Crystal record: AlIn3Ga2Te6 (Cm)

AlIn3Ga2Te6 was modelled from In2GaTe3 (C2/m; itself made from InTe by substitution) by replacing 25% of the In by Al in an ordered pattern.

How was it computed?
Structure relaxed by r2SCAN in the program VASP. Relaxed separately: PBEsol (GPAW) and the machine-learned potential PET-OMat-S.

Computing times, on virtual CPUs of a shared Intel Xeon server
Method | k-points | One run
r2SCAN (VASP) | 7×7×7 | not given
PBEsol (GPAW) | 7×7×7 | 9.7 min on 8 CPUs
SCAN (VASP) | 7×7×7 | not given
PET-OMat-S | n/a | under 1 s on 1 CPU
One run is the wall time to compute the 12-atom cell from scratch, at fixed geometry with those k-points, plus any analysis of its bands, orbitals and charges, which differs between methods.

The density of states is a broadened average over interpolated bands, and can be 20% or more from the value at the Fermi level itself.

Where are the atoms?
The crystal is monoclinic, Cm (No. 8), with a = 14.287 Å, b = 4.292 Å, c = 12.091 Å, β = 115.1°. Its sites are Ga 2a (0.6599, 0, 0.0788), 2a (0.3406, 0, 0.9241); Al 2a (0.3299, 0, 0.4130); In 2a (0.0076, 0, 0.7560), 2a (0.6669, 0, 0.5850), 2a (0.9936, 0, 0.2451); Te 2a (0.0031, 0, 0.0015), 2a (0.3323, 0, 0.6537), 2a (0.9842, 0, 0.4931), 2a (0.6809, 0, 0.3358), 2a (0.3303, 0, 0.1755), 2a (0.6706, 0, 0.8383).

What does the calculation predict?
Method | Formation energy (eV/atom) | Volume per atom (Å³) | Bulk modulus (GPa) | Density of states within 0.4 eV of E_F (states/eV per atom)
r2SCAN | −0.310 | 27.97 | n/a | 0.37
PBEsol | −0.261 | 26.76 | n/a | 0.39
PET-OMat-S | −0.262 | 28.74 | 37 | n/a

It has no band gap in r2SCAN, and the states at the Fermi level are mainly Te p and In s.

What is known of its stability?
At 0 K, PET-OMat-S finds no imaginary vibration in a supercell of 24 atoms.